Relaxed structures: ScAl3N4

In ScAl3N4, every Sc atom was replaced by Y or In. Each began in the structure of ScAl3N4, and the atoms and the lattice relaxed within its symmetry.

ScAl3N4 (Pm-3m), relaxed in WC (SIESTA):
{"group": "Pm-3m", "cell": {"a": 4.2}, "sites": [["Al", "3d", 0, 0, 0.5], ["N", "1a", 0, 0, 0], ["N", "3c", 0, 0.5, 0.5], ["Sc", "1b", 0.5, 0.5, 0.5]]}

YAl3N4 (Pm-3m), unstable to distortion according to a learned potential, relaxed in r2SCAN (our DFT code):
{"group": "Pm-3m", "cell": {"a": 4.359}, "sites": [["Al", "3d", 0, 0, 0.5], ["N", "1a", 0, 0, 0], ["N", "3c", 0, 0.5, 0.5], ["Y", "1b", 0.5, 0.5, 0.5]]}

YAl3N4 (Pm-3m), unstable to distortion according to a learned potential, relaxed in PBE (VASP):
{"group": "Pm-3m", "cell": {"a": 4.384}, "sites": [["Al", "3d", 0, 0, 0.5], ["N", "1a", 0, 0, 0], ["N", "3c", 0, 0.5, 0.5], ["Y", "1b", 0.5, 0.5, 0.5]]}

YAl3N4 (Pm-3m), unstable to distortion according to a learned potential, relaxed in WC (SIESTA):
{"group": "Pm-3m", "cell": {"a": 4.37}, "sites": [["Al", "3d", 0, 0, 0.5], ["N", "1a", 0, 0, 0], ["N", "3c", 0, 0.5, 0.5], ["Y", "1b", 0.5, 0.5, 0.5]]}

Al3InN4 (Pm-3m), relaxed in WC (SIESTA):
{"group": "Pm-3m", "cell": {"a": 4.274}, "sites": [["Al", "3d", 0, 0, 0.5], ["In", "1b", 0.5, 0.5, 0.5], ["N", "1a", 0, 0, 0], ["N", "3c", 0, 0.5, 0.5]]}

YAl3N4 (Pm-3m), held on the lattice of ScAl3N4, relaxed in r2SCAN (our DFT code):
{"group": "Pm-3m", "cell": {"a": 4.188}, "sites": [["Al", "3d", 0, 0, 0.5], ["N", "1a", 0, 0, 0], ["N", "3c", 0, 0.5, 0.5], ["Y", "1b", 0.5, 0.5, 0.5]]}

YAl3N4 (Pm-3m), held on the lattice of ScAl3N4, relaxed in PBE (VASP):
{"group": "Pm-3m", "cell": {"a": 4.218}, "sites": [["Al", "3d", 0, 0, 0.5], ["N", "1a", 0, 0, 0], ["N", "3c", 0, 0.5, 0.5], ["Y", "1b", 0.5, 0.5, 0.5]]}

YAl3N4 (Pm-3m), held on the lattice of ScAl3N4, relaxed in WC (SIESTA):
{"group": "Pm-3m", "cell": {"a": 4.2}, "sites": [["Al", "3d", 0, 0, 0.5], ["N", "1a", 0, 0, 0], ["N", "3c", 0, 0.5, 0.5], ["Y", "1b", 0.5, 0.5, 0.5]]}
